Relaxed structures: LiLu2NbO6

In LiLu2NbO6, every Li atom was replaced by Na or K. Each began in the structure of LiLu2NbO6, and the atoms and the lattice relaxed within its symmetry.

LiLu2NbO6 (P21/c), relaxed in PBEsol:
{"group": "P2_1/c", "cell": {"a": 5.225, "b": 5.507, "c": 9.28, "beta": 121.29}, "sites": [["Li", "2a", 0, 0, 0], ["Lu", "4e", 0.2038, 0.569, 0.2394], ["Nb", "2d", 0.5, 0, 0.5], ["O", "4e", 0.1407, 0.6939, 0.9404], ["O", "4e", 0.2285, 0.2108, 0.9124], ["O", "4e", 0.4194, 0.5705, 0.771]]}
